Relaxed structures: HfCoSi

Films of HfCoSi with (010) faces were cut to different thicknesses. Each has the bulk's composition, and bare surfaces. The in-plane lattice was held at the bulk's, and all atoms relaxed.

HfCoSi (Pnma), relaxed in vdW-DF2 (VASP):
{"group": "Pnma", "cell": {"a": 6.492, "b": 3.893, "c": 7.218}, "sites": [["Co", "4c", 0.1453, 0.25, 0.4301], ["Hf", "4c", 0.0091, 0.25, 0.8055], ["Si", "4c", 0.2214, 0.75, 0.6056]]}

HfCoSi (Pnma), relaxed in r2SCAN+rVV10 (our DFT code):
{"group": "Pnma", "cell": {"a": 6.347, "b": 3.801, "c": 7.016}, "sites": [["Co", "4c", 0.1442, 0.25, 0.4313], ["Hf", "4c", 0.0075, 0.25, 0.806], ["Si", "4c", 0.2189, 0.75, 0.6053]]}

The (010) surface of HfCoSi (Pnma), 3.8 Å film, relaxed in r2SCAN (our DFT code):
12
Lattice="7.0328 0 0 0 6.3642 0 0 0 14.8974" pbc="T T F"
Si 0.921 1.982 6.264
Si 2.596 5.164 6.264
Hf 5.75 0.004 6.616
Hf 4.799 3.186 6.616
Co 3.01 1.1 6.899
Co 0.506 4.282 6.899
Co 6.526 2.082 7.998
Co 4.023 5.264 7.998
Hf 2.234 3.178 8.282
Hf 1.282 6.361 8.282
Si 4.437 1.2 8.634
Si 6.112 4.382 8.634

The (010) surface of HfCoSi (Pnma), 3.8 Å film, relaxed in PBEsol (our DFT code):
12
Lattice="7.0138 0 0 0 6.3318 0 0 0 14.8974" pbc="T T F"
Si 0.917 1.97 6.255
Si 2.59 5.136 6.255
Hf 4.788 3.157 6.618
Hf 5.733 6.323 6.618
Co 3.007 1.096 6.89
Co 0.5 4.262 6.89
Co 6.514 2.07 8.007
Co 4.007 5.236 8.007
Hf 1.281 0.009 8.28
Hf 2.226 3.175 8.28
Si 4.424 1.196 8.642
Si 6.097 4.361 8.642

The (010) surface of HfCoSi (Pnma), 3.8 Å film, relaxed in vdW-DF2 (VASP):
12
Lattice="7.2164 0 0 0 6.493 0 0 0 14.8974" pbc="T T F"
Si 0.892 2.012 6.174
Si 2.717 5.259 6.174
Hf 5.883 0.034 6.648
Hf 4.942 3.28 6.648
Co 3.094 1.156 6.857
Co 0.515 4.403 6.857
Co 6.702 2.09 8.041
Co 4.123 5.337 8.041
Hf 2.275 3.213 8.25
Hf 1.334 6.459 8.25
Si 4.5 1.234 8.723
Si 6.325 4.481 8.723

The (010) surface of HfCoSi (Pnma), 3.8 Å film, relaxed in r2SCAN+rVV10 (our DFT code):
12
Lattice="7.0169 0 0 0 6.3472 0 0 0 14.8974" pbc="T T F"
Si 0.917 1.982 6.257
Si 2.592 5.156 6.257
Hf 4.792 3.17 6.614
Hf 5.733 6.344 6.614
Co 3.008 1.102 6.894
Co 0.5 4.276 6.894
Co 6.517 2.072 8.003
Co 4.008 5.245 8.003
Hf 1.284 0.003 8.284
Hf 2.225 3.177 8.284
Si 4.425 1.192 8.64
Si 6.1 4.365 8.64

The (010) surface of HfCoSi (Pnma), 5.7 Å film, relaxed in r2SCAN (our DFT code):
18
Lattice="7.0328 0 0 0 6.3642 0 0 0 16.7949" pbc="T T F"
Si 0.455 2.107 6.397
Si 3.062 5.289 6.397
Co 2.682 1.244 6.516
Co 0.834 4.426 6.516
Hf 4.814 3.016 6.666
Hf 5.735 6.198 6.666
Hf 1.392 0.011 8.397
Si 3.978 1.013 8.397
Co 6.289 1.738 8.397
Hf 2.125 3.193 8.397
Si 6.572 4.195 8.397
Co 4.26 4.92 8.397
Hf 4.814 3.016 10.129
Hf 5.735 6.198 10.129
Co 2.682 1.244 10.279
Co 0.834 4.426 10.279
Si 0.455 2.107 10.398
Si 3.062 5.289 10.398

The (010) surface of HfCoSi (Pnma), 5.7 Å film, relaxed in PBEsol (our DFT code):
18
Lattice="7.0138 0 0 0 6.3318 0 0 0 16.7949" pbc="T T F"
Si 0.447 2.116 6.41
Si 3.06 5.282 6.41
Co 2.666 1.263 6.528
Co 0.84 4.429 6.528
Hf 4.782 2.98 6.663
Hf 5.739 6.146 6.663
Hf 1.37 0.015 8.397
Si 3.971 0.976 8.397
Co 6.265 1.707 8.397
Hf 2.137 3.181 8.397
Si 6.549 4.142 8.397
Co 4.256 4.873 8.397
Hf 4.782 2.98 10.132
Hf 5.739 6.146 10.132
Co 2.666 1.263 10.267
Co 0.84 4.429 10.267
Si 0.447 2.116 10.385
Si 3.06 5.282 10.385

The (010) surface of HfCoSi (Pnma), 5.7 Å film, relaxed in vdW-DF2 (VASP):
18
Lattice="7.2164 0 0 0 6.493 0 0 0 16.7949" pbc="T T F"
Si 0.468 2.134 6.279
Si 3.14 5.38 6.279
Co 2.769 1.295 6.481
Co 0.839 4.542 6.481
Hf 4.935 3.068 6.635
Hf 5.89 6.315 6.635
Si 4.108 1.048 8.397
Co 6.489 1.768 8.397
Hf 2.163 3.246 8.397
Si 6.716 4.294 8.397
Co 4.335 5.015 8.397
Hf 1.446 6.492 8.397
Hf 4.935 3.068 10.16
Hf 5.89 6.315 10.16
Co 2.769 1.295 10.314
Co 0.839 4.542 10.314
Si 0.468 2.134 10.516
Si 3.14 5.38 10.516

The (010) surface of HfCoSi (Pnma), 5.7 Å film, relaxed in r2SCAN+rVV10 (our DFT code):
18
Lattice="7.0169 0 0 0 6.3472 0 0 0 16.7949" pbc="T T F"
Si 0.454 2.102 6.397
Si 3.055 5.276 6.397
Co 2.677 1.245 6.516
Co 0.831 4.418 6.516
Hf 4.8 3.006 6.665
Hf 5.725 6.18 6.665
Hf 1.388 0.01 8.397
Si 3.971 1.008 8.397
Co 6.278 1.731 8.397
Hf 2.121 3.183 8.397
Si 6.554 4.182 8.397
Co 4.247 4.905 8.397
Hf 4.8 3.006 10.13
Hf 5.725 6.18 10.13
Co 2.677 1.245 10.279
Co 0.831 4.418 10.279
Si 0.454 2.102 10.398
Si 3.055 5.276 10.398

The (010) surface of HfCoSi (Pnma), 7.6 Å film, relaxed in r2SCAN (our DFT code):
24
Lattice="7.0328 0 0 0 6.3642 0 0 0 18.6923" pbc="T T F"
Si 0.582 1.902 6.316
Si 2.935 5.084 6.316
Hf 4.985 3.125 6.497
Hf 5.564 6.307 6.497
Co 3.079 1.118 6.665
Co 0.438 4.3 6.665
Hf 2.153 3.143 8.224
Hf 1.364 6.325 8.224
Co 6.514 2.269 8.411
Co 4.035 5.451 8.411
Si 4.325 1.39 8.477
Si 6.224 4.572 8.477
Si 0.809 1.793 10.216
Si 2.708 4.975 10.216
Co 2.998 0.913 10.282
Co 0.519 4.095 10.282
Hf 5.669 0.039 10.469
Hf 4.88 3.221 10.469
Co 6.595 2.065 12.027
Co 3.954 5.247 12.027
Hf 1.469 0.057 12.195
Hf 2.048 3.239 12.195
Si 4.098 1.28 12.376
Si 6.451 4.462 12.376

The (010) surface of HfCoSi (Pnma), 7.6 Å film, relaxed in PBEsol (our DFT code):
24
Lattice="7.0138 0 0 0 6.3318 0 0 0 18.6923" pbc="T T F"
Si 0.6 1.894 6.331
Si 2.907 5.06 6.331
Hf 4.97 3.11 6.51
Hf 5.551 6.276 6.51
Co 3.048 1.11 6.678
Co 0.459 4.276 6.678
Hf 2.164 3.125 8.237
Hf 1.343 6.291 8.237
Co 6.504 2.252 8.411
Co 4.016 5.418 8.411
Si 4.321 1.38 8.479
Si 6.199 4.546 8.479
Si 0.814 1.786 10.213
Si 2.693 4.952 10.213
Co 2.998 0.914 10.281
Co 0.509 4.079 10.281
Hf 5.671 0.041 10.455
Hf 4.85 3.207 10.455
Co 6.555 2.056 12.014
Co 3.966 5.222 12.014
Hf 1.463 0.056 12.182
Hf 2.044 3.222 12.182
Si 4.107 1.272 12.361
Si 6.414 4.438 12.361

The (010) surface of HfCoSi (Pnma), 7.6 Å film, relaxed in vdW-DF2 (VASP):
24
Lattice="7.2164 0 0 0 6.493 0 0 0 18.6923" pbc="T T F"
Si 0.564 1.932 6.224
Si 3.045 5.179 6.224
Hf 5.119 3.201 6.455
Hf 5.705 6.448 6.455
Co 3.178 1.169 6.599
Co 0.43 4.416 6.599
Hf 2.208 3.197 8.16
Hf 1.4 6.443 8.16
Co 6.672 2.318 8.4
Co 4.153 5.564 8.4
Si 4.448 1.437 8.482
Si 6.377 4.683 8.482
Si 0.84 1.81 10.21
Si 2.769 5.056 10.21
Co 3.064 0.929 10.293
Co 0.545 4.175 10.293
Hf 5.816 0.05 10.533
Hf 5.009 3.296 10.533
Co 6.787 2.077 12.094
Co 4.038 5.324 12.094
Hf 1.511 0.045 12.237
Hf 2.097 3.292 12.237
Si 4.172 1.314 12.468
Si 6.653 4.561 12.468

The (010) surface of HfCoSi (Pnma), 7.6 Å film, relaxed in r2SCAN+rVV10 (our DFT code):
24
Lattice="7.0169 0 0 0 6.3472 0 0 0 18.6923" pbc="T T F"
Si 0.588 1.899 6.316
Si 2.92 5.073 6.316
Hf 4.971 3.116 6.498
Hf 5.554 6.289 6.498
Co 3.066 1.119 6.668
Co 0.442 4.292 6.668
Hf 2.15 3.136 8.231
Hf 1.358 6.31 8.231
Co 6.503 2.26 8.411
Co 4.023 5.433 8.411
Si 4.316 1.384 8.476
Si 6.209 4.558 8.476
Si 0.808 1.789 10.216
Si 2.7 4.963 10.216
Co 2.994 0.914 10.282
Co 0.514 4.088 10.282
Hf 5.658 0.037 10.461
Hf 4.867 3.211 10.461
Co 6.574 2.055 12.024
Co 3.951 5.229 12.024
Hf 1.462 0.058 12.194
Hf 2.046 3.232 12.194
Si 4.097 1.274 12.376
Si 6.429 4.448 12.376

The (010) surface of HfCoSi (Pnma), 9.5 Å film, relaxed in r2SCAN (our DFT code):
30
Lattice="7.0328 0 0 0 6.3642 0 0 0 20.5898" pbc="T T F"
Si 0.567 1.879 6.292
Si 2.95 5.061 6.292
Co 2.969 1.081 6.577
Hf 5.003 3.102 6.564
Co 0.548 4.263 6.577
Hf 5.546 6.284 6.564
Hf 2.093 3.164 8.223
Hf 1.423 6.346 8.223
Si 4.198 1.352 8.421
Si 6.351 4.534 8.421
Co 6.511 2.182 8.463
Co 4.039 5.364 8.463
Hf 5.732 0.075 10.295
Co 3.037 0.859 10.295
Si 0.877 1.772 10.295
Hf 4.817 3.257 10.295
Co 0.479 4.041 10.295
Si 2.64 4.954 10.295
Co 6.511 2.182 12.127
Co 4.039 5.364 12.127
Si 4.198 1.352 12.169
Si 6.351 4.534 12.169
Hf 2.093 3.164 12.367
Hf 1.423 6.346 12.367
Co 2.969 1.081 14.013
Hf 5.003 3.102 14.026
Co 0.548 4.263 14.013
Hf 5.546 6.284 14.026
Si 0.567 1.879 14.298
Si 2.95 5.061 14.298

The (010) surface of HfCoSi (Pnma), 9.5 Å film, relaxed in PBEsol (our DFT code):
30
Lattice="7.0138 0 0 0 6.3318 0 0 0 20.5898" pbc="T T F"
Si 0.582 1.866 6.319
Si 2.925 5.031 6.319
Co 2.947 1.061 6.599
Hf 4.992 3.087 6.575
Co 0.56 4.226 6.599
Hf 5.528 6.253 6.575
Hf 2.107 3.146 8.248
Hf 1.4 6.312 8.248
Si 4.201 1.35 8.431
Si 6.319 4.516 8.431
Co 6.501 2.177 8.463
Co 4.019 5.343 8.463
Hf 5.731 0.081 10.295
Co 3.032 0.862 10.295
Si 0.878 1.764 10.295
Hf 4.79 3.247 10.295
Co 0.475 4.028 10.295
Si 2.628 4.93 10.295
Co 6.501 2.177 12.127
Co 4.019 5.343 12.127
Si 4.201 1.35 12.159
Si 6.319 4.516 12.159
Hf 2.107 3.146 12.342
Hf 1.4 6.312 12.342
Co 2.947 1.061 13.991
Hf 4.992 3.087 14.015
Co 0.56 4.226 13.991
Hf 5.528 6.253 14.015
Si 0.582 1.866 14.271
Si 2.925 5.031 14.271

The (010) surface of HfCoSi (Pnma), 9.5 Å film, relaxed in vdW-DF2 (VASP):
30
Lattice="7.2164 0 0 0 6.493 0 0 0 20.5898" pbc="T T F"
Si 0.527 1.914 6.169
Si 3.081 5.161 6.169
Co 3.046 1.15 6.457
Hf 5.14 3.172 6.538
Co 0.562 4.396 6.457
Hf 5.685 6.418 6.538
Hf 2.128 3.232 8.124
Hf 1.48 6.478 8.124
Si 4.279 1.381 8.399
Si 6.546 4.628 8.399
Co 6.673 2.185 8.466
Co 4.151 5.431 8.466
Hf 5.91 0.1 10.295
Co 3.102 0.846 10.295
Si 0.952 1.781 10.295
Hf 4.914 3.347 10.295
Co 0.506 4.092 10.295
Si 2.656 5.028 10.295
Co 6.673 2.185 12.124
Co 4.151 5.431 12.124
Si 4.279 1.381 12.191
Si 6.546 4.628 12.191
Hf 2.128 3.232 12.466
Hf 1.48 6.478 12.466
Co 3.046 1.15 14.133
Hf 5.14 3.172 14.052
Co 0.562 4.396 14.133
Hf 5.685 6.418 14.052
Si 0.527 1.914 14.421
Si 3.081 5.161 14.421

The (010) surface of HfCoSi (Pnma), 9.5 Å film, relaxed in r2SCAN+rVV10 (our DFT code):
30
Lattice="7.0169 0 0 0 6.3472 0 0 0 20.5898" pbc="T T F"
Si 0.569 1.876 6.296
Si 2.94 5.05 6.296
Co 2.963 1.086 6.583
Hf 4.988 3.091 6.566
Co 0.545 4.259 6.583
Hf 5.537 6.265 6.566
Hf 2.09 3.156 8.23
Hf 1.418 6.329 8.23
Si 4.192 1.346 8.425
Si 6.333 4.52 8.425
Co 6.497 2.172 8.465
Co 4.028 5.345 8.465
Hf 5.72 0.071 10.295
Co 3.029 0.858 10.295
Si 0.873 1.766 10.295
Hf 4.805 3.245 10.295
Co 0.479 4.032 10.295
Si 2.635 4.94 10.295
Co 6.497 2.172 12.125
Co 4.028 5.345 12.125
Si 4.192 1.346 12.165
Si 6.333 4.52 12.165
Hf 2.09 3.156 12.359
Hf 1.418 6.329 12.359
Co 2.963 1.086 14.007
Hf 4.988 3.091 14.024
Co 0.545 4.259 14.007
Hf 5.537 6.265 14.024
Si 0.569 1.876 14.294
Si 2.94 5.05 14.294
